Hf6NbCr2In3 (Cmmm)

This crystal was derived from Hf2CrIn (P4/mmm) by replacing 33.3% of the Cr by Nb in an ordered pattern.

Structure relaxed by r2SCAN in our DFT code. Relaxed separately: the hybrid HSE06 (our DFT code) and PBEsol (our DFT code).

Computing times, on virtual CPUs of a shared AMD EPYC server
Method | k-points | One run
r2SCAN (our DFT code) | 7×4×7 | 2.1 min on 1 CPU
r2SCAN (VASP) | 7×4×7 | not given
PBEsol (our DFT code) | 7×4×7 | 1.8 min on 1 CPU
r2SCAN+rVV10 (our DFT code) | 7×4×7 | 55 s on 2 CPUs
MS0 (VASP) | 7×4×7 | not given
HSEsol (our DFT code) | 7×4×7 | 89 s on 12 CPUs
HSE06 (our DFT code) | 7×4×7 | 89 s on 12 CPUs
One run is the wall time to compute the 12-atom cell from scratch, at fixed geometry with those k-points, plus any analysis of its bands, orbitals and charges, which differs between methods.

The properties listed below are for a state with no moment on Cr. HSE06 tends to make a metal's bands too wide and its moments too large, so a GGA is often nearer to measurement. The density of states is a broadened average over interpolated bands, and can be 20% or more from the value at the Fermi level itself.

Property | r2SCAN | HSE06 | PBEsol
Formation energy (eV/atom) | −0.079 | 0.027 | −0.092
Volume per atom (Å³) | 19.63 | 19.78 | 19.13
Bulk modulus (GPa) | n/a | n/a | 126
Density of states within 0.4 eV of E_F (states/eV per atom) | 0.69 | 0.46 | 0.77
Shear modulus (GPa) | n/a | n/a | 57
Debye temperature from elasticity (K) | n/a | n/a | 274

It has no band gap in r2SCAN, and the states at the Fermi level are mainly Hf d and Cr d. It has none in HSEsol or HSE06 either.

At 0 K, r2SCAN finds no imaginary vibration at the zone centre, though HSE06 finds it unstable, with imaginary vibration at the zone centre (down to 51i cm⁻¹). Its r2SCAN energy of mixing from Hf2CrIn and Hf2NbIn in the P4/mmm structure is +18 meV/atom.

The crystal is orthorhombic (Cmmm). Its primitive cell in extended XYZ format, in Å:
12
Lattice="-3.4015 0 3.4015 0 -6.7853 0 3.4014 0 6.8029" pbc="T T T"
Nb -1.701 0 1.701
Cr -1.7 0 5.103
Cr 1.7 0 5.102
In -1.701 -3.393 1.701
In -1.717 -3.393 5.086
In 1.717 -3.393 5.119
Hf 0 -5.276 0
Hf 0.045 -5.295 3.446
Hf -0.045 -5.295 6.758
Hf 0 -1.509 0
Hf 0.045 -1.49 3.446
Hf -0.045 -1.49 6.758